Tetragonal K4Mg4As2BiSb from first principles

This crystal was derived from K2Mg2AsBi (P4mm) by replacing 50% of the Bi by Sb in an ordered pattern.

HSE06: hybrid DFT (our DFT code), gave the structure
r2SCAN: meta-GGA DFT (our DFT code), relaxed for itself
r2SCAN+SOC: meta-GGA DFT (our DFT code), relaxed for itself
PET-OMat-S: machine-learned potential, relaxed for itself

Computing times, on virtual CPUs of a shared AMD EPYC server
Method | k-points | One run
HSE06 (our DFT code) | 4×4×4 | 82 s on 4 CPUs
r2SCAN (our DFT code) | 4×4×4 | 62 s on 1 CPU
r2SCAN+SOC (our DFT code) | 4×4×4 | 69 s on 2 CPUs
HLE17 (VASP) | 4×4×4 | not given
DD-RSH-CAM (our DFT code) | 3×3×3 | 85 s on 2 CPUs
PET-OMat-S | n/a | under 1 s on 1 CPU
One run is the wall time to compute the 12-atom cell from scratch, at fixed geometry with those k-points, plus any analysis of its bands, orbitals and charges, which differs between methods. One run of DD-RSH-CAM (our DFT code) leaves out the run for its permittivity.

The crystal is tetragonal, I4mm (No. 107), with a = 6.649 Å, c = 16.213 Å. Its sites are Mg 8c (0.249, 0.249, 0.3324); K 2a (0, 0, 0.0021), 2a (0, 0, 0.5000), 4b (0, 1/2, 0.1469); As 4b (0, 1/2, 0.4222); Sb 2a (0, 0, 0.2286); Bi 2a (0, 0, 0.7243).

Property | Method and value
Band gap (eV) | HSE06 gives 1.44, r2SCAN gives 1.37, r2SCAN+SOC gives 1.07
Formation energy (eV/atom) | HSE06 gives −0.694, r2SCAN gives −0.750, r2SCAN+SOC gives −0.744, PET-OMat-S gives −0.581
Volume per atom (Å³) | HSE06 gives 29.86, r2SCAN gives 29.74, r2SCAN+SOC gives 29.71, PET-OMat-S gives 30.57
Bulk modulus (GPa) | HSE06 gives 25, r2SCAN gives 26, PET-OMat-S gives 23
Harmonic-mean electron mass (m_e) | HSE06 gives 0.154, r2SCAN gives 0.168, r2SCAN+SOC gives 0.166
Shear modulus (GPa) | HSE06 gives 17, r2SCAN gives 17, PET-OMat-S gives 15
Debye temperature from elasticity (K) | HSE06 gives 239, r2SCAN gives 241, PET-OMat-S gives 224

In HSE06 the gap is nearly direct in this ordered cell.

At 0 K, PBEsol in our DFT code finds no imaginary vibration at the zone centre.